Relaxed structures: Fe2CoPt3

The amount of Ni in Fe2CoPt3 was varied, by putting it in place of one Fe atom (site 2 of 2) in cells of 24 and 12 atoms. In each cell the atoms and the lattice relaxed.

Ni substituting for Fe (site 2 of 2) in Fe2CoPt3 (P4/mmm), 12.5% Ni, spin-polarized, relaxed in r2SCAN:
24
Lattice="-2.7081 2.7081 0 -2.7081 -2.7081 0 2.7081 0 22.3436" pbc="T T T"
Fe -2.708 0 1.843
Fe 0 0 1.852
Pt -1.354 -1.354 3.725
Pt -1.354 1.354 3.725
Fe -2.708 0 5.606
Fe 0 0 5.606
Pt -1.354 -1.354 7.494
Pt -1.354 1.354 7.494
Co -2.708 0 9.333
Co 0 0 9.333
Pt -1.354 -1.354 11.178
Pt -1.354 1.354 11.178
Co -2.708 0 13.026
Co 0 0 13.026
Pt -1.354 -1.354 14.865
Pt -1.354 1.354 14.865
Fe -2.708 0 16.746
Fe 0 0 16.752
Pt -1.354 -1.354 18.639
Pt -1.354 1.354 18.639
Fe -2.708 0 20.471
Ni 0 0 20.469
Pt -1.354 -1.354 22.301
Pt -1.354 1.354 22.301

Ni substituting for Fe (site 2 of 2) in Fe2CoPt3 (P4/mmm), 12.5% Ni, spin-polarized, relaxed in PBEsol:
24
Lattice="-2.6763 2.6763 0 -2.6763 -2.6763 0 2.6763 0 22.1583" pbc="T T T"
Fe -2.676 0 1.834
Fe 0 0 1.849
Pt -1.338 -1.338 3.705
Pt -1.338 1.338 3.705
Fe -2.676 0 5.568
Fe 0 0 5.569
Pt -1.338 -1.338 7.441
Pt -1.338 1.338 7.441
Co -2.676 0 9.262
Co 0 0 9.263
Pt -1.338 -1.338 11.084
Pt -1.338 1.338 11.084
Co -2.676 0 12.906
Co 0 0 12.909
Pt -1.338 -1.338 14.733
Pt -1.338 1.338 14.733
Fe -2.676 0 16.591
Fe 0 0 16.606
Pt -1.338 -1.338 18.456
Pt -1.338 1.338 18.456
Fe -2.676 0 20.297
Ni 0 0 20.296
Pt -1.338 -1.338 22.135
Pt -1.338 1.338 22.135

Ni substituting for Fe (site 2 of 2) in Fe2CoPt3 (P4/mmm), 25% Ni, spin-polarized, relaxed in r2SCAN:
12
Lattice="2.7015 0 0 0 2.7015 0 0 0 22.3433" pbc="T T T"
Fe 0 0 1.823
Pt 1.351 1.351 3.707
Fe 0 0 5.595
Pt 1.351 1.351 7.492
Co 0 0 9.333
Pt 1.351 1.351 11.185
Co 0 0 13.037
Pt 1.351 1.351 14.88
Fe 0 0 16.774
Pt 1.351 1.351 18.649
Ni 0 0 20.469
Pt 1.351 1.351 22.289

Ni substituting for Fe (site 2 of 2) in Fe2CoPt3 (P4/mmm), 25% Ni, spin-polarized, relaxed in PBEsol:
12
Lattice="2.6711 0 0 0 2.6711 0 0 0 22.1185" pbc="T T T"
Fe 0 0 1.809
Pt 1.336 1.336 3.679
Fe 0 0 5.543
Pt 1.336 1.336 7.419
Co 0 0 9.247
Pt 1.336 1.336 11.071
Co 0 0 12.9
Pt 1.336 1.336 14.725
Fe 0 0 16.599
Pt 1.336 1.336 18.433
Ni 0 0 20.26
Pt 1.336 1.336 22.086
